Relaxed structures: Al3PAs2

One point defect at a time was put into Al3PAs2: As-on-Al antisite (next to 4 As); As vacancy. The perfect cell has 54 atoms. Its lattice was held, and the atoms relaxed.

A neutral As-on-Al antisite (next to 4 As) in Al3PAs2 (I-4m2), 54-atom cell, relaxed in PBEsol (VASP):
{"group": "I-4m2", "cell": {"a": 11.904, "c": 16.818}, "sites": [["Al", "4e", 0, 0, 0.3296], ["Al", "8g", 0.1667, 0.1667, 0.5], ["Al", "8i", 0, 0.3332, 0.3292], ["Al", "8i", 0, 0.3336, 0.6704], ["Al", "8i", 0, 0.3345, 0.9997], ["Al", "16j", 0.1667, 0.168, 0.8282], ["As", "2a", 0, 0, 0], ["As", "4f", 0, 0.5, 0.0855], ["As", "8i", 0, 0.1668, 0.4147], ["As", "8i", 0, 0.1745, 0.0899], ["As", "16j", 0.1666, 0.3332, 0.9147], ["P", "2d", 0, 0.5, 0.75], ["P", "8h", 0.1667, 0.3333, 0.25], ["P", "8i", 0, 0.1669, 0.7495]]}

A neutral As vacancy in Al3PAs2 (I-4m2), 54-atom cell, spin-polarized, relaxed in PBEsol (VASP):
{"group": "Imm2", "cell": {"a": 11.904, "b": 11.904, "c": 16.818}, "sites": [["Al", "2b", 0, 0.5, 0.3301], ["Al", "2b", 0, 0.5, 0.6708], ["Al", "2b", 0, 0.5, 0.9994], ["Al", "4c", 0.1368, 0, 0.5005], ["Al", "4c", 0.1665, 0, 0.8303], ["Al", "4c", 0.1694, 0, 0.1672], ["Al", "4d", 0, 0.143, 0.3272], ["Al", "4d", 0, 0.1668, 0.9991], ["Al", "4d", 0, 0.1699, 0.6743], ["Al", "8e", 0.1639, 0.3311, 0.4987], ["Al", "8e", 0.1661, 0.3342, 0.1707], ["Al", "8e", 0.1686, 0.3367, 0.831], ["As", "2a", 0, 0, 0.0842], ["As", "4c", 0.1634, 0.5, 0.5821], ["As", "4c", 0.1804, 0.5, 0.9198], ["As", "4d", 0, 0.3209, 0.4103], ["As", "4d", 0, 0.3333, 0.0848], ["As", "8e", 0.1639, 0.1666, 0.5863], ["As", "8e", 0.1677, 0.1678, 0.9146], ["P", "2a", 0, 0, 0.751], ["P", "4c", 0.1667, 0.5, 0.2508], ["P", "4d", 0, 0.3369, 0.7534], ["P", "8e", 0.1675, 0.164, 0.2487]]}
